WReSe4 (Pm)

WReSe4 was built from WReTe4 (Pm; itself made from WTe2 by substitution) by replacing Te by Se.

Method
GPAW relaxed the cell in PBE+D3(BJ), with GPAW's PBE PAW data sets, plane waves to 500 eV, Gaussian smearing of 0.1 eV, D3(BJ) dispersion.

Computing times, on virtual CPUs of a shared server
Method | k-points | One run
PBE+D3(BJ) (GPAW) | 5×9×2 | 2 min on 4 CPUs
r2SCAN+rVV10 (VASP) | 5×9×2 | not given
One run is the wall time to compute the 12-atom cell from scratch, at fixed geometry with those k-points, plus any analysis of its bands, orbitals and charges, which differs between methods.

A machine-learned potential finds that this structure, once disturbed, distorts and gains at least 21 meV per atom. The density of states is a broadened average over interpolated bands, and can be 20% or more from the value at the Fermi level itself.

Properties
Property | PBE+D3(BJ)
Formation energy (eV/atom) | −0.390
Volume per atom (Å³) | 20.17
Density of states within 0.4 eV of E_F (states/eV per atom) | 0.31

It has no band gap in PBE+D3(BJ), and the states at the Fermi level are mainly Re d, Se p and W d. Local-orbital optB88-vdW in the program CP2K disagrees on the volume per atom, giving 21.87 Å³.

Structure
The crystal is monoclinic (Pm). Its primitive cell in fractional coordinates:
a, b, c = 5.89, 3.228, 12.808 Å; α, β, γ = 90°, 83.67°, 90°
Se 0.8441 0.5 0.8971
Se 0.2051 0 0.3968
Se 0.7124 0.5 0.3609
Se 0.3559 0 0.8609
Se 0.796 0 0.6538
Se 0.1391 0.5 0.1544
Se 0.6437 0 0.118
Se 0.2961 0.5 0.6185
W 0.0531 0 0.0129
W 0.5625 0 0.5029
Re 0.9481 0.5 0.512
Re 0.444 0.5 0.0024